Crystal record: CuAuIn2 (Cmmm)

This crystal was modelled from CoAuIn2 (Cmmm; itself made from NiIn by substitution) by replacing Co by Cu.

PBE: plane-wave DFT, gave the structure
SevenNet-0: machine-learned potential, relaxed for itself

Computing times, on virtual CPUs of a shared Intel Xeon (Granite Rapids) server
Method | k-points | One run
PBE | 6×6×3 | 60 s on 4 CPUs
r2SCAN | 6×6×3 | 2.6 min on 2 CPUs
SevenNet-0 | n/a | under 1 s on 1 CPU
One run is the wall time to compute the 12-atom cell from scratch, at fixed geometry with those k-points, plus any analysis of its bands, orbitals and charges, which differs between methods.

The density of states is a broadened average over interpolated bands, and can be 20% or more from the value at the Fermi level itself.

Method | Formation energy (eV/atom) | Volume per atom (Å³) | Bulk modulus (GPa) | Density of states within 0.4 eV of E_F (states/eV per atom)
PBE | −0.055 | 21.57 | n/a | 0.38
SevenNet-0 | −0.098 | 21.51 | 72 | n/a

It has no band gap in PBE.

At 0 K, SevenNet-0 finds it unstable, with imaginary vibration at the zone centre (down to 32i cm⁻¹).

The crystal is orthorhombic, Cmmm (No. 65), with a = 5.706 Å, b = 9.613 Å, c = 9.439 Å. Its sites are Cu 4e (1/4, 1/4, 0), 2c (0, 1/2, 1/2); In 8n (0, 0.330, 0.244), 2a (0, 0, 0), 2d (0, 0, 1/2); Au 2b (0, 1/2, 0), 4f (1/4, 1/4, 1/2).